Relaxed structures: BeSnAs2

In BeSnAs2, every Sn atom was replaced by Si, Ge or Pb. Each began in the structure of BeSnAs2, and the atoms and the lattice relaxed within its symmetry.

BeSiAs2 (R3m), relaxed in PBE (VASP):
{"group": "R3m", "cell": {"a": 3.802, "c": 18.571}, "sites": [["As", "3a", 0, 0, 0.008], ["As", "3a", 0, 0, 0.4926], ["Be", "3a", 0, 0, 0.3665], ["Si", "3a", 0, 0, 0.8829]]}

BeGeAs2 (R3m), relaxed in PBE (VASP):
{"group": "R3m", "cell": {"a": 3.866, "c": 18.89}, "sites": [["As", "3a", 0, 0, 0.0107], ["As", "3a", 0, 0, 0.49], ["Be", "3a", 0, 0, 0.3667], ["Ge", "3a", 0, 0, 0.8825]]}

BePbAs2 (R3m), relaxed in PBE (VASP):
{"group": "R3m", "cell": {"a": 4.059, "c": 20.325}, "sites": [["As", "3a", 0, 0, 0.5185], ["As", "3a", 0, 0, 0.9825], ["Be", "3a", 0, 0, 0.6321], ["Pb", "3a", 0, 0, 0.117]]}

BeGeAs2 (R3m), held on the lattice of BeSnAs2, relaxed in PBE (VASP):
{"group": "R3m", "cell": {"a": 4.006, "c": 19.814}, "sites": [["As", "3a", 0, 0, 0.5079], ["As", "3a", 0, 0, 0.991], ["Be", "3a", 0, 0, 0.6341], ["Ge", "3a", 0, 0, 0.117]]}
